Relaxed structures: SrTiO3

In SrTiO3, one Ti atom in 8 was replaced by Ce, Gd or Er. All runs used one cell of 40 atoms, in which the atoms and the lattice relaxed.

Ce substituting for Ti in SrTiO3 (I4/mcm), 1 in 8, relaxed in PBEsol:
{"group": "I4/m", "cell": {"a": 7.843, "c": 15.94}, "sites": [["Ce", "2a", 0, 0, 0], ["O", "4e", 0, 0, 0.1357], ["O", "4e", 0, 0, 0.377], ["O", "8g", 0, 0.5, 0.1258], ["O", "8h", 0.0493, 0.7514, 0.5], ["O", "8h", 0.0616, 0.7328, 0], ["O", "16i", 0.0159, 0.2504, 0.2536], ["Sr", "16i", 0.243, 0.7567, 0.3708], ["Ti", "2b", 0, 0, 0.5], ["Ti", "4c", 0, 0.5, 0], ["Ti", "4d", 0, 0.5, 0.25], ["Ti", "4e", 0, 0, 0.2529]]}

Ce substituting for Ti in SrTiO3 (I4/mcm), 1 in 8, relaxed in r2SCAN:
{"group": "I4/m", "cell": {"a": 7.886, "c": 15.997}, "sites": [["Ce", "2a", 0, 0, 0], ["O", "4e", 0, 0, 0.136], ["O", "4e", 0, 0, 0.377], ["O", "8g", 0, 0.5, 0.1259], ["O", "8h", 0.0466, 0.7514, 0.5], ["O", "8h", 0.0575, 0.7326, 0], ["O", "16i", 0.0112, 0.2504, 0.2535], ["Sr", "16i", 0.2429, 0.2435, 0.3708], ["Ti", "2b", 0, 0, 0.5], ["Ti", "4c", 0, 0.5, 0], ["Ti", "4d", 0, 0.5, 0.25], ["Ti", "4e", 0, 0, 0.2528]]}

Gd substituting for Ti in SrTiO3 (I4/mcm), 1 in 8, spin-polarized, relaxed in PBEsol:
{"group": "I4/m", "cell": {"a": 7.832, "c": 15.928}, "sites": [["Gd", "2a", 0, 0, 0], ["O", "4e", 0, 0, 0.1363], ["O", "4e", 0, 0, 0.3776], ["O", "8g", 0, 0.5, 0.1258], ["O", "8h", 0.0474, 0.7511, 0.5], ["O", "8h", 0.0587, 0.7329, 0], ["O", "16i", 0.0156, 0.2508, 0.2541], ["Sr", "16i", 0.2445, 0.7551, 0.3712], ["Ti", "2b", 0, 0, 0.5], ["Ti", "4c", 0, 0.5, 0], ["Ti", "4d", 0, 0.5, 0.25], ["Ti", "4e", 0, 0, 0.2519]]}

Gd substituting for Ti in SrTiO3 (I4/mcm), 1 in 8, spin-polarized, relaxed in r2SCAN:
{"group": "I4/m", "cell": {"a": 7.879, "c": 15.991}, "sites": [["Gd", "2a", 0, 0, 0], ["O", "4e", 0, 0, 0.1368], ["O", "4e", 0, 0, 0.3777], ["O", "8g", 0, 0.5, 0.126], ["O", "8h", 0.0449, 0.7513, 0.5], ["O", "8h", 0.0555, 0.732, 0], ["O", "16i", 0.0109, 0.2509, 0.254], ["Sr", "16i", 0.2444, 0.245, 0.3711], ["Ti", "2b", 0, 0, 0.5], ["Ti", "4c", 0, 0.5, 0], ["Ti", "4d", 0, 0.5, 0.25], ["Ti", "4e", 0, 0, 0.2517]]}
